Relaxed structures: TaZrCN

In TaZrCN, a fraction x of the Ta atoms was replaced by V. Every composition used one cell of 16 atoms with 4 of these sites, and the atoms and the lattice relaxed.

TaVZr2C2N2 (Pm), spin-polarized, relaxed in PBEsol:
{"group": "Pm", "cell": {"a": 5.217, "b": 3.02, "c": 5.674, "beta": 90.12}, "sites": [["C", "1a", 0.0064, 0, 0.9828], ["C", "1b", 0.493, 0.5, 0.976], ["N", "1a", 0.0025, 0, 0.5132], ["N", "1b", 0.4967, 0.5, 0.5201], ["Ta", "1b", 0.8331, 0.5, 0.7505], ["V", "1a", 0.3359, 0, 0.756], ["Zr", "1a", 0.3331, 0, 0.2526], ["Zr", "1b", 0.8326, 0.5, 0.2489]]}

VZrCN (P3m1), spin-polarized, relaxed in PBEsol:
{"group": "P3m1", "cell": {"a": 2.967, "c": 5.548}, "sites": [["C", "1a", 0, 0, 0.0289], ["N", "1a", 0, 0, 0.4759], ["V", "1c", "2/3", "1/3", 0.2475], ["Zr", "1c", "2/3", "1/3", 0.7478]]}
